Relaxed structures: CaZnBiF

Films of CaZnBiF with (100) faces were cut to different thicknesses. Each has the bulk's composition, and bare surfaces. Indices refer to the conventional cell of the ordered crystal (P4/nmm). The in-plane lattice was held at the bulk's, and all atoms relaxed.

CaZnBiF (P4/nmm), relaxed in LDA (CP2K):
{"group": "P4/nmm", "origin": 2, "cell": {"a": 4.153, "c": 9.103}, "sites": [["Bi", "2c", 0.25, 0.25, 0.1974], ["Ca", "2c", 0.25, 0.25, 0.6261], ["F", "2b", 0.25, 0.75, 0.5], ["Zn", "2a", 0.25, 0.75, 0]]}

The (100) surface of CaZnBiF (P4/nmm), 4.2 Å film, relaxed in r2SCAN (our DFT code):
8
Lattice="4.2243 0 0 0 9.3321 0 0 0 15.0972" pbc="T T F"
Bi 0 1.283 5.733
Zn 2.112 0.055 6.856
F 2.112 5.297 6.879
Ca 0 6.144 7.512
Ca 2.112 3.188 7.585
F 0 4.035 8.218
Zn 0 9.277 8.241
Bi 2.112 8.049 9.364

The (100) surface of CaZnBiF (P4/nmm), 4.2 Å film, relaxed in PBEsol (our DFT code):
8
Lattice="4.1944 0 0 0 9.2506 0 0 0 15.0972" pbc="T T F"
Bi 0 1.276 5.732
Zn 2.097 0.034 6.855
F 2.097 5.256 6.88
Ca 0 6.095 7.514
Ca 2.097 3.155 7.583
F 0 3.994 8.217
Zn 0 9.217 8.242
Bi 2.097 7.975 9.365

The (100) surface of CaZnBiF (P4/nmm), 4.2 Å film, relaxed in LDA (CP2K):
8
Lattice="4.1535 0 0 0 9.1031 0 0 0 15.0972" pbc="T T F"
Bi 0 1.238 5.734
Zn 2.077 0.014 6.858
F 2.077 5.192 6.913
Ca 0 6.027 7.517
Ca 2.077 3.076 7.58
F 0 3.911 8.185
Zn 0 9.089 8.24
Bi 2.077 7.865 9.363

The (100) surface of CaZnBiF (P4/nmm), 6.3 Å film, relaxed in r2SCAN (our DFT code):
12
Lattice="4.2243 0 0 0 9.3321 0 0 0 17.1944" pbc="T T F"
Bi 0 1.687 6.028
F 2.112 4.754 6.73
Ca 0 5.523 6.756
Zn 2.112 0.338 6.942
Zn 0 0.658 8.597
Ca 2.112 3.216 8.597
F 0 4.34 8.597
Bi 2.112 7.505 8.597
Zn 2.112 0.338 10.252
Ca 0 5.523 10.438
F 2.112 4.754 10.464
Bi 0 1.687 11.167

The (100) surface of CaZnBiF (P4/nmm), 6.3 Å film, relaxed in PBEsol (our DFT code):
12
Lattice="4.1944 0 0 0 9.2506 0 0 0 17.1944" pbc="T T F"
Bi 0 1.701 6.042
F 2.097 4.72 6.713
Ca 0 5.462 6.758
Zn 2.097 0.338 6.942
Zn 0 0.622 8.597
Ca 2.097 3.169 8.597
F 0 4.301 8.597
Bi 2.097 7.438 8.597
Zn 2.097 0.338 10.252
Ca 0 5.462 10.436
F 2.097 4.72 10.482
Bi 0 1.701 11.152

The (100) surface of CaZnBiF (P4/nmm), 6.3 Å film, relaxed in LDA (CP2K):
12
Lattice="4.1535 0 0 0 9.1031 0 0 0 17.1944" pbc="T T F"
Bi 0 1.682 6.068
F 2.077 4.63 6.742
Ca 0 5.393 6.759
Zn 2.077 0.333 6.962
Zn 0 0.62 8.597
Ca 2.077 3.112 8.597
F 0 4.224 8.597
Bi 2.077 7.301 8.597
Zn 2.077 0.333 10.232
Ca 0 5.393 10.435
F 2.077 4.63 10.452
Bi 0 1.682 11.127

The (100) surface of CaZnBiF (P4/nmm), 8.4 Å film, relaxed in r2SCAN (our DFT code):
16
Lattice="4.2243 0 0 0 9.3321 0 0 0 19.2917" pbc="T T F"
Bi 0 1.982 6.15
Zn 2.112 0.541 6.773
F 2.112 4.773 6.882
Ca 0 5.492 6.869
Zn 0 0.272 8.446
Bi 2.112 7.668 8.373
Ca 2.112 3.286 8.676
F 0 4.518 8.827
F 2.112 4.814 10.465
Ca 0 6.046 10.615
Zn 2.112 9.06 10.845
Bi 0 1.664 10.919
Ca 2.112 3.84 12.423
F 0 4.559 12.409
Zn 0 8.791 12.519
Bi 2.112 7.35 13.141

The (100) surface of CaZnBiF (P4/nmm), 8.4 Å film, relaxed in PBEsol (our DFT code):
16
Lattice="4.1944 0 0 0 9.2506 0 0 0 19.2917" pbc="T T F"
Bi 0 1.965 6.172
Zn 2.097 0.516 6.797
F 2.097 4.728 6.871
Ca 0 5.433 6.882
Bi 2.097 7.575 8.386
Zn 0 0.271 8.469
Ca 2.097 3.243 8.681
F 0 4.47 8.829
F 2.097 4.78 10.463
Ca 0 6.007 10.61
Zn 2.097 8.98 10.822
Bi 0 1.675 10.906
Ca 2.097 3.818 12.41
F 0 4.522 12.421
Zn 0 8.735 12.494
Bi 2.097 7.285 13.12

The (100) surface of CaZnBiF (P4/nmm), 8.4 Å film, relaxed in LDA (CP2K):
16
Lattice="4.1535 0 0 0 9.1031 0 0 0 19.2917" pbc="T T F"
Bi 0 1.959 6.192
Zn 2.077 0.528 6.826
F 2.077 4.644 6.908
Ca 0 5.366 6.896
Bi 2.077 7.454 8.401
Zn 0 0.283 8.458
Ca 2.077 3.179 8.701
F 0 4.386 8.845
F 2.077 4.717 10.447
Ca 0 5.924 10.591
Zn 2.077 8.82 10.833
Bi 0 1.649 10.89
Ca 2.077 3.738 12.395
F 0 4.459 12.384
Zn 0 8.575 12.466
Bi 2.077 7.145 13.1
